Relaxed structures: SmCoSb2

Films of SmCoSb2 were cut with (100) or (101) faces. Each has the bulk's composition, and bare surfaces. The in-plane lattice was held at the bulk's, and all atoms relaxed.

The (101) surface of SmCoSb2 (P4/nmm), 7.8 Å film, spin-polarized, relaxed in PBEsol:
16
Lattice="10.6644 0 0 0 4.2789 0 0 0 19.9349" pbc="T T F"
Sb 9.039 0 6.512
Sb 4.342 0 6.953
Co 9.71 2.139 7.494
Sm 6.892 2.139 7.724
Sm 1.263 0 8
Sb 3.767 2.139 8.826
Co 9.054 0 9.061
Sb 10.228 2.139 9.845
Sb 6.808 0 10.09
Co 7.982 2.139 10.874
Sb 2.604 0 11.109
Sm 5.108 2.139 11.934
Sm 10.144 0 12.211
Co 7.325 0 12.441
Sb 2.03 2.139 12.982
Sb 7.997 2.139 13.423
